Crystal record: Sc6P2SbAs3 (Cm)

Sc6P2SbAs3 was built from Y3PSb2 (P-3m1) by replacing 75% of the Sb by As in an ordered pattern, then replacing Y by Sc.

r2SCAN: meta-GGA DFT (our DFT code), gave the structure
PBEsol: plane-wave DFT (VASP), relaxed for itself
PET-OMat-S: machine-learned potential, relaxed for itself

Computing times, on virtual CPUs of a shared AMD EPYC server
Method | k-points | One run
r2SCAN (our DFT code) | 8×5×8 | 1.9 min on 2 CPUs
PBEsol (VASP) | 8×5×8 | not given
r2SCAN+D3(BJ)-ATM (our DFT code) | 8×5×8 | 89 s on 2 CPUs
HSE06 (our DFT code) | 8×5×8 | 2.8 min on 16 CPUs
PET-OMat-S | n/a | under 1 s on 1 CPU
One run is the wall time to compute the 12-atom cell from scratch, at fixed geometry with those k-points, plus any analysis of its bands, orbitals and charges, which differs between methods.

The formation energy's elemental references include orthorhombic P. The density of states is a broadened average over interpolated bands, and can be 20% or more from the value at the Fermi level itself.

The crystal is monoclinic, Cm (No. 8), with a = 20.234 Å, b = 3.864 Å, c = 6.728 Å, β = 109.3°. Its sites are P 2a (0.2534, 0, 0.255), 2a (0.7502, 0, 0.749); Sc 2a (0.9973, 0, 0.008), 2a (0.4934, 0, 0.482), 2a (0.1727, 0, 0.495), 2a (0.6763, 0, 0.021), 2a (0.8313, 0, 0.504), 2a (0.3292, 0, 0.990); As 2a (0.4155, 0, 0.750), 2a (0.9117, 0, 0.244), 2a (0.5846, 0, 0.251); Sb 2a (0.0846, 0, 0.751).

At 0 K, PET-OMat-S finds no imaginary vibration in a supercell of 48 atoms.

Property | Method and value
Formation energy (eV/atom) | r2SCAN gives −1.546, PBEsol gives −1.363, PET-OMat-S gives −1.322
Volume per atom (Å³) | r2SCAN gives 20.68, PBEsol gives 19.98, PET-OMat-S gives 20.77
Bulk modulus (GPa) | PET-OMat-S gives 83
Density of states within 0.4 eV of E_F (states/eV per atom) | r2SCAN gives 0.15, PBEsol gives 0.20

It has no band gap in r2SCAN, and the states at the Fermi level are mainly Sc d. It has none in HSE06 either. r2SCAN in the program GPAW has no result, as it didn't converge within the allowed steps.